Orthorhombic Ca4FeTaO8 from first principles

This crystal was built from Sr4FeTaO8 (Cmmm) by replacing Sr by Ca.

VASP relaxed the cell in PBEsol, with PBE PAW potentials (O, Ca_sv, Fe, Ta_pv), a 520 eV cutoff, Gaussian smearing of 0.1 eV. That geometry also served for local-orbital PBE+U (GPAW; U = 4.0 eV on Fe 3d). A copy was also relaxed with the machine-learned potential SevenNet-l3i5.

Computing times, on virtual CPUs of a shared server
Method | k-points | One run
PBEsol (VASP) | 7×7×6 | not given
PBE+U (GPAW) | 7×7×6 | 38 min on 8 CPUs
SevenNet-l3i5 | n/a | 1.7 s on 1 CPU
One run is the wall time to compute the 14-atom cell from scratch, at fixed geometry with those k-points, plus any analysis of its bands, orbitals and charges, which differs between methods.

A machine-learned potential finds that this structure, once disturbed, distorts and gains at least 37 meV per atom. The density of states is a broadened average over interpolated bands, and can be 20% or more from the value at the Fermi level itself. The orbitals' densities at the program's own Fermi level add up to more than the PBEsol density of states. Two such values in three are over 10% too low, and some by half. PBEsol often misses the gap of magnetic compounds like this one. The spins were started parallel, and another order may lie lower.

The crystal is orthorhombic, Cmmm (No. 65), with a = 5.360 Å, b = 11.924 Å, c = 5.329 Å. Its sites are O 8o (0.244, 0, 0.245), 4i (0, 0.1641, 0), 4j (0, 0.3310, 1/2); Fe 2a (0, 0, 0); Ca 4i (0, 0.3492, 0), 4j (0, 0.1443, 1/2); Ta 2c (0, 1/2, 1/2).

Property | Method and value
Formation energy (eV/atom) | PBEsol gives −2.752
Spin moment per atom (μB) | PBEsol gives 0.07, PBE+U gives 0.36
Volume per atom (Å³) | PBEsol gives 12.17, SevenNet-l3i5 gives 13.33
Density of states within 0.4 eV of E_F (states/eV per atom) | PBEsol gives 0.25

It has no band gap in PBEsol, and the states at the Fermi level are mainly Fe d.

At 0 K, SevenNet-l3i5 finds it unstable, with imaginary vibration at the zone centre (down to 168i cm⁻¹).